Crystal record: CdNiF4 (Cmmm)

The starting structure is a calculated one from the Alexandria database (agm003750705).

Structure relaxed by HSE06 in our DFT code. Also run on that structure: PBEsol+U (VASP; U = 6.2 eV on Ni d). Relaxed separately: r2SCAN (our DFT code).

Computing times, on virtual CPUs of a shared AMD EPYC server
Method | k-points | One run
HSE06 (our DFT code) | 5×5×7 | 75 s on 2 CPUs
HSE06 (VASP) | 3×3×5 | not given
r2SCAN (our DFT code) | 5×5×7 | 38 s on 1 CPU
PBEsol+U (VASP) | 5×5×7 | not given
r2SCAN+rVV10 (our DFT code) | 5×5×7 | 71 s on 1 CPU
N12-SX (VASP) | 3×3×4 | not given
PBEsol+DMFT (w2dynamics) | 10×8×8 | not given
One run is the wall time to compute the 6-atom cell from scratch, at fixed geometry with those k-points, plus any analysis of its bands, orbitals and charges, which differs between methods. Semilocal runs correct the energies, forces and stresses of HSE06 (VASP) for a coarse k-mesh, and a single run's time leaves them out. DMFT's k-points and times are for primitive cells, which can have fewer atoms, and one run covers its bands and all the iterations of its loop.

Bulk CdNiF4 was computed with parallel spins. At its relaxed geometry under PBEsol, the lower of two antiparallel starts ends within 15 meV per magnetic atom, so the true order is left open.

The crystal is orthorhombic (Cmmm). Its primitive cell in extended XYZ format, in Å:
6
Lattice="3.4818 -3.5092 0 3.4818 3.5092 0 0 0 3.2696" pbc="T T T"
F 1.494 0 1.635
F 5.47 0 1.635
F 3.482 -1.262 0
F 3.482 1.262 0
Ni 3.482 0 1.635
Cd 0 0 0

Cd has 6 F at 2.21 to 2.25 Å; Ni has 6 F at 1.99 to 2.06 Å.

Property | HSE06 | r2SCAN | PBEsol+U
Band gap (eV) | 4.82 | 2.68 | 3.53
Formation energy (eV/atom) | −2.378 | −2.324 | n/a
Spin moment per atom (μB) | 0.33 | 0.33 | 0.33
Volume per atom (Å³) | 13.32 | 13.09 | n/a
Harmonic-mean electron mass (m_e) | n/a | 0.488 | 0.462

In HSE06 the conduction edge is mainly Cd s, F s and Ni s. VdW-DF2 in the program VASP disagrees on the harmonic-mean electron mass, giving 1.375 m_e. PBEsol in our DFT code disagrees on the harmonic-mean electron mass, giving 1.263 m_e. Dynamical mean-field theory (PBEsol+DMFT in w2dynamics; U = 8.9 eV and J = 0.93 eV on Ni d; a static U of 12 eV on F p) describes the paramagnet at 600 K. Such results depend on U and J, and a gap is typically 0.6 eV off. The paramagnet is an insulator, whose gap is set by a wide band with few states. It has a gap of about 6.1 eV and unscreened d moments of up to 1.9 μB.

At 0 K, PBEsol in our DFT code finds no imaginary vibration at the zone centre.